Relaxed structures: SrMgAu2Zn2

Films of SrMgAu2Zn2 with (11-20) faces were cut to different thicknesses. Each has the bulk's composition, and bare surfaces. The in-plane lattice was held at the bulk's, and all atoms relaxed.

SrMgAu2Zn2 (P-3m1), relaxed in r2SCAN (VASP):
{"group": "P-3m1", "cell": {"a": 4.495, "c": 7.224}, "sites": [["Au", "2d", "1/3", "2/3", 0.3047], ["Mg", "1b", 0, 0, 0.5], ["Sr", "1a", 0, 0, 0], ["Zn", "2d", "1/3", "2/3", 0.6866]]}

SrMgAu2Zn2 (P-3m1), relaxed in PBEsol (VASP):
{"group": "P-3m1", "cell": {"a": 4.478, "c": 7.104}, "sites": [["Au", "2d", "1/3", "2/3", 0.3036], ["Mg", "1b", 0, 0, 0.5], ["Sr", "1a", 0, 0, 0], ["Zn", "2d", "1/3", "2/3", 0.6903]]}

The (11-20) surface of SrMgAu2Zn2 (P-3m1), 4.5 Å film, relaxed in r2SCAN (VASP):
12
Lattice="7.2248 0 0 0 7.7847 0 0 0 15.2391" pbc="T T F"
Zn 2.337 1.14 6.285
Zn 4.888 6.645 6.285
Au 5.03 1.443 6.639
Mg 3.612 3.892 6.562
Au 2.194 6.342 6.639
Sr 0 3.892 6.757
Sr 0 0 8.482
Au 2.194 2.449 8.6
Au 5.03 5.335 8.6
Mg 3.612 0 8.677
Zn 4.888 2.753 8.954
Zn 2.337 5.032 8.954

The (11-20) surface of SrMgAu2Zn2 (P-3m1), 4.5 Å film, relaxed in PBEsol (VASP):
12
Lattice="7.1041 0 0 0 7.7569 0 0 0 15.2391" pbc="T T F"
Zn 2.293 1.115 6.294
Zn 4.811 6.642 6.294
Au 4.957 1.449 6.641
Mg 3.552 3.878 6.553
Au 2.147 6.308 6.641
Sr 0 3.878 6.771
Sr 0 0 8.468
Au 2.147 2.429 8.598
Au 4.957 5.327 8.598
Mg 3.552 0 8.686
Zn 4.811 2.763 8.945
Zn 2.293 4.994 8.945

The (11-20) surface of SrMgAu2Zn2 (P-3m1), 6.7 Å film, relaxed in r2SCAN (VASP):
18
Lattice="7.2248 0 0 0 7.7847 0 0 0 17.4782" pbc="T T F"
Zn 2.35 1.232 6.463
Sr 0 3.892 6.51
Zn 4.875 6.552 6.463
Au 4.957 1.373 6.601
Au 2.268 6.412 6.601
Mg 3.612 3.892 6.686
Sr 0 0 8.739
Mg 3.612 0 8.739
Au 2.057 2.522 8.739
Zn 5.164 2.695 8.739
Zn 2.061 5.09 8.739
Au 5.167 5.263 8.739
Mg 3.612 3.892 10.793
Au 4.957 1.373 10.878
Au 2.268 6.412 10.878
Zn 2.35 1.232 11.016
Sr 0 3.892 10.968
Zn 4.875 6.552 11.016

The (11-20) surface of SrMgAu2Zn2 (P-3m1), 6.7 Å film, relaxed in PBEsol (VASP):
18
Lattice="7.1041 0 0 0 7.7569 0 0 0 17.4782" pbc="T T F"
Zn 2.294 1.217 6.455
Sr 0 3.878 6.55
Zn 4.81 6.539 6.455
Au 4.896 1.371 6.588
Mg 3.552 3.878 6.64
Au 2.208 6.386 6.588
Sr 0 0 8.739
Mg 3.552 0 8.739
Au 2.036 2.511 8.739
Zn 5.031 2.678 8.739
Zn 2.073 5.079 8.739
Au 5.069 5.246 8.739
Mg 3.552 3.878 10.838
Au 4.896 1.371 10.89
Sr 0 3.878 10.929
Au 2.208 6.386 10.89
Zn 2.294 1.217 11.023
Zn 4.81 6.539 11.023

The (11-20) surface of SrMgAu2Zn2 (P-3m1), 9.0 Å film, relaxed in r2SCAN (VASP):
24
Lattice="7.2248 0 0 0 7.7847 0 0 0 19.7173" pbc="T T F"
Zn 2.392 1.205 6.444
Zn 4.833 6.58 6.444
Sr 0 3.892 6.538
Au 4.988 1.377 6.614
Au 2.237 6.408 6.614
Mg 3.612 3.892 6.661
Sr 0 0 8.602
Au 2.114 2.571 8.704
Au 5.111 5.214 8.704
Zn 5.09 2.64 8.809
Zn 2.135 5.145 8.809
Mg 3.612 0 8.853
Zn 2.135 1.253 10.908
Mg 3.612 3.892 10.865
Zn 5.09 6.532 10.908
Au 5.111 1.322 11.013
Au 2.114 6.463 11.013
Sr 0 3.892 11.116
Mg 3.612 0 13.056
Au 2.237 2.516 13.103
Au 4.988 5.269 13.103
Sr 0 0 13.179
Zn 4.833 2.687 13.273
Zn 2.392 5.097 13.273

The (11-20) surface of SrMgAu2Zn2 (P-3m1), 9.0 Å film, relaxed in PBEsol (VASP):
24
Lattice="7.1041 0 0 0 7.7569 0 0 0 19.7173" pbc="T T F"
Zn 2.329 1.2 6.446
Zn 4.775 6.557 6.446
Au 4.919 1.374 6.61
Sr 0 3.878 6.574
Mg 3.552 3.878 6.64
Au 2.185 6.383 6.61
Sr 0 0 8.615
Au 2.079 2.557 8.705
Au 5.025 5.2 8.705
Mg 3.552 0 8.834
Zn 4.994 2.633 8.809
Zn 2.11 5.124 8.809
Zn 2.11 1.245 10.908
Mg 3.552 3.878 10.883
Zn 4.994 6.512 10.908
Au 5.025 1.322 11.012
Au 2.079 6.435 11.012
Sr 0 3.878 11.103
Sr 0 0 13.144
Mg 3.552 0 13.077
Au 2.185 2.505 13.107
Au 4.919 5.252 13.107
Zn 4.775 2.678 13.271
Zn 2.329 5.079 13.271
